Computed properties of TaVNb2O10 (Cm)

TaVNb2O10 was derived from TaNbO5 (C2/m; itself made from Ta2O5 by substitution) by replacing 50% of the Ta by V in an ordered pattern.

r2SCAN: meta-GGA DFT (VASP), gave the structure
HSE06: hybrid DFT (VASP), at the r2SCAN geometry
PBEsol: plane-wave DFT (VASP), relaxed for itself

Computing times, on virtual CPUs of a shared Intel Xeon server
Method | k-points | One run
r2SCAN (VASP) | 5×5×4 | not given
r2SCAN (GPAW) | 5×5×4 | 21 min on 8 CPUs
PBEsol (VASP) | 5×5×4 | not given
HSE06 (VASP) | 3×3×2 | not given
One run is the wall time to compute the 14-atom cell from scratch, at fixed geometry with those k-points, plus any analysis of its bands, orbitals and charges, which differs between methods.

A machine-learned potential finds that this structure, once disturbed, distorts and gains at least 27 meV per atom.

The crystal is monoclinic (Cm). Its primitive cell in extended XYZ format, in Å:
14
Lattice="-3.7665 3.8106 0.0478 3.7665 3.8106 0.0478 0 -2.0173 -6.4928" pbc="T T T"
O 1.868 0.712 -4.974
O -1.971 4.772 -1.211
O 0 -1.086 -5.632
O 0 2.842 -0.825
O 0 1.01 -3.136
O -1.868 0.712 -4.974
O 1.971 4.772 -1.211
O 0 2.724 -5.637
O 0 6.702 -0.787
O 0 4.8 -3.182
Nb 0 0.824 -5.232
Nb 0 4.792 -1.355
V 0 0.978 -1.467
Ta 0 4.674 -5.158

At 0 K, the machine-learned potential MACE-MPA-0+D3(BJ) finds it unstable, with imaginary vibration at the zone centre (down to 286i cm⁻¹).

Method | Band gap (eV) | Formation energy (eV/atom) | Volume per atom (Å³) | Harmonic-mean hole mass (m_e)
r2SCAN | 1.36 | −2.817 | 13.26 | n/a
HSE06 | 2.27 | n/a | n/a | n/a
PBEsol | 1.06 | −2.648 | 13.17 | 3.02

In r2SCAN the gap is nearly direct; the valence edge is mainly O p; the conduction edge is mainly V d and Nb d. mBJ in the program VASP has no result, as it failed a test of convergence.